Computed properties of Ba8Ge2AsP (I4/mmm)

Ba8Ge2AsP was derived from Ba4GeP (P4/mmm) by replacing 50% of the P by As in an ordered pattern.

Structure relaxed by r2SCAN in our DFT code. Relaxed separately: the hybrid HSE06 (our DFT code), PBEsol (our DFT code) and the machine-learned potential PET-MAD-S 1.6.

Computing times, on virtual CPUs of a shared AMD EPYC server
Method | k-points | One run
r2SCAN (our DFT code) | 5×5×5 | 1.7 min on 1 CPU
r2SCAN (GPAW) | 5×5×5 | not given
PBEsol (our DFT code) | 5×5×5 | 58 s on 1 CPU
mBEEF (VASP) | 5×5×5 | not given
SCAN (GPAW) | 5×5×5 | not given
HSE06 (our DFT code) | 5×5×5 | 73 s on 12 CPUs
PET-MAD-S 1.6 | n/a | under 1 s on 1 CPU
One run is the wall time to compute the 12-atom cell from scratch, at fixed geometry with those k-points, plus any analysis of its bands, orbitals and charges, which differs between methods.

The formation energy's elemental references include orthorhombic P. HSE06 tends to make a metal's bands too wide and its moments too large, so a GGA is often nearer to measurement. The density of states is a broadened average over interpolated bands, and can be 20% or more from the value at the Fermi level itself. The k-mesh alone can make changes of about 3% in the density of states, so its trend here is hardly resolved.

{"space_group": "I4/mmm (No. 139)", "abc_angstrom": [7.904, 7.904, 15.752], "angles": [90, 90, 90], "sites": [["As", "2b", 0, 0, 0.5], ["P", "2a", 0, 0, 0], ["Ge", "4d", 0, 0.5, 0.25], ["Ba", "16m", 0.2476, 0.2476, 0.1232]]}

At 0 K, r2SCAN finds no imaginary vibration at the zone centre.

Property | r2SCAN | HSE06 | PBEsol | PET-MAD-S 1.6
Formation energy (eV/atom) | −0.842 | −0.764 | −0.694 | −0.871
Volume per atom (Å³) | 41.00 | 41.10 | 38.89 | 40.86
Bulk modulus (GPa) | n/a | 26 | 27 | 27
Density of states within 0.4 eV of E_F (states/eV per atom) | 0.53 | 0.46 | 0.64 | n/a
Shear modulus (GPa) | n/a | 13 | 10 | 12
Debye temperature from elasticity (K) | n/a | 161 | 142 | 158

It has no band gap in r2SCAN, and the states at the Fermi level are mainly Ba d and Ba p. It has none in HSE06 either.